Orthorhombic Eu2Sn3Ge4 from first principles

The starting structure is that of Nd2Al3Ge4 (Cmce), with Nd replaced by Eu, and Al replaced by Sn.

VASP relaxed the atoms and the lattice in PBE+U, with PBE PAW potentials (Ge_d, Sn_d, Eu), a 520 eV cutoff, Gaussian smearing of 0.1 eV, U = 6 eV on Eu f and 4×4×3 k-points along the computed cell's own vectors. The spins are collinear and spin–orbit coupling is left out, so no moment has an orbital part. An atom's moment is the part within a sphere round it, so the atoms' moments needn't add up to the cell's. In a test, a search of spin orders like the one below ended with antiparallel spins for three in four known antiferromagnets, and with parallel ones for seven in eight ferromagnets.

Computing times, on virtual CPUs of a shared Intel Xeon server
Method | k-points | Work | Runs | Total CPU time
PBE+U (VASP) | 4×4×3 | 1 cell of 18 atoms, relaxed | 7 | 28 h
A total includes any relaxation, mostly from another method's geometry, and further runs for band edges, spin states, other properties or references, whose cells and meshes can differ.

A machine-learned potential finds that the relaxed structure, once disturbed, distorts and gains about 11 meV per atom or more. The PBE+U formation energy is against the pure elements, each relaxed by the same method, and has no fitted corrections. In a test on known compounds, such values lay typically 0.05 eV per atom from measured enthalpies, and over 0.18 in one case of ten. It doesn't show whether the crystal is stable against other compounds.

The crystal is orthorhombic, Cmce (No. 64), with a = 6.637 Å, b = 15.907 Å, c = 8.819 Å. These and the sites are of the conventional cell, and the computed one has 18 atoms.

Element | Site | Position | Spin moment in PBE+U (μB)
Ge | 8e | 1/4, 0.4552, 1/4 | −0.01
Ge | 8f | 0, 0.1860, 0.0469 | 0.00
Sn | 4a | 0, 0, 0 | 0.00
Sn | 8e | 1/4, 0.2820, 1/4 | 0.00
Eu | 8f | 0, 0.1137, 0.4257 | 6.74

Property | Method and value
Net spin moment of the 18-atom cell | PBE+U gives 28.46 μB
Formation energy | PBE+U gives −0.249 eV/atom
Volume | PBE+U gives 25.86 Å³ per atom

In PBE+U the state given has parallel spins, and no gap or one of under 0.1 eV. Its spins started with sizes of 7 μB on Eu. The crystal was first relaxed from a start with parallel spins, and two other patterns of signs were then tried at that geometry. The first state is the one given. The nearest other had antiparallel spins that cancel, and lay within 1 meV per atom of Eu of it, above or below. So small a difference leaves the true order open. The relaxation kept the symmetry of the atoms and their starting spins. Any distortions of under 0.02 Å were then averaged out.